Relaxed structures: Ge5Si2C

In Ge5Si2C, every Ge atom was replaced by Sn or Pb. Each began in the structure of Ge5Si2C, and the atoms and the lattice relaxed within its symmetry.

Ge5Si2C (P3m1), relaxed in PBEsol (Quantum ESPRESSO):
{"group": "P3m1", "cell": {"a": 3.759, "c": 12.487}, "sites": [["C", "1a", 0, 0, 0.8475], ["Ge", "1a", 0, 0, 0.6862], ["Ge", "1b", "1/3", "2/3", 0.4147], ["Ge", "1b", "1/3", "2/3", 0.608], ["Ge", "1c", "2/3", "1/3", 0.1432], ["Ge", "1c", "2/3", "1/3", 0.339], ["Si", "1b", "1/3", "2/3", 0.0743], ["Si", "1b", "1/3", "2/3", 0.887]]}
